Computed properties of ZrCr2N3 (I4/mmm)

ZrCr2N3 was derived from ZrTi2N3 (I4/mmm; itself made from TiN by substitution) by replacing Ti by Cr.

The geometry is from PBEsol (our DFT code, 420 eV cutoff) under symmetry constraints. Single-point runs followed with all-electron PW91 (FLEUR). Values from the machine-learned potential PET-OMat-S and r2SCAN (our DFT code) follow a separate relaxation.

Computing times, on virtual CPUs of a shared Intel Xeon (Granite Rapids) server
Method | k-points | One run
PBEsol (our DFT code) | 13×13×13 | 5.2 min on 1 CPU
PW91 (FLEUR) | 13×13×13 | not given
r2SCAN (our DFT code) | 13×13×13 | 2 min on 2 CPUs
PET-OMat-S | n/a | under 1 s on 1 CPU
One run is the wall time to compute the 6-atom cell from scratch, at fixed geometry with those k-points, plus any analysis of its bands, orbitals and charges, which differs between methods.

The density of states is a broadened average over interpolated bands, and can be 20% or more from the value at the Fermi level itself. Bulk ZrCr2N3 was computed with parallel spins. At its relaxed geometry under PBEsol, the lower of two antiparallel starts ends about 110 meV per magnetic atom lower, so the moment, gap and stability given are not the ground state's.

Property | PBEsol | PET-OMat-S | r2SCAN | PW91
Formation energy (eV/atom) | −0.900 | −0.846 | n/a | n/a
Spin moment per atom (μB) | 0.88 | n/a | 0.96 | 0.90
Volume per atom (Å³) | 9.90 | 10.28 | 10.25 | n/a
Bulk modulus (GPa) | 242 | 171 | n/a | n/a
Density of states at E_F (states/eV per atom) | 0.49 | n/a | 0.23 | 0.36
Shear modulus (GPa) | 155 | 95 | n/a | n/a
Highest phonon at Γ (cm⁻¹) | 631 | 593 | n/a | n/a

It has no band gap in PBEsol, and the states at the Fermi level are mainly Cr d and N p.

At 0 K, PBEsol finds it unstable in this magnetic order.

{"space_group": "I4/mmm (No. 139)", "abc_angstrom": [3.063, 3.063, 12.654], "angles": [90, 90, 90], "sites": [["N", "4e", 0, 0, 0.1749], ["N", "2b", 0, 0, 0.5], ["Cr", "4e", 0, 0, 0.3297], ["Zr", "2a", 0, 0, 0]]}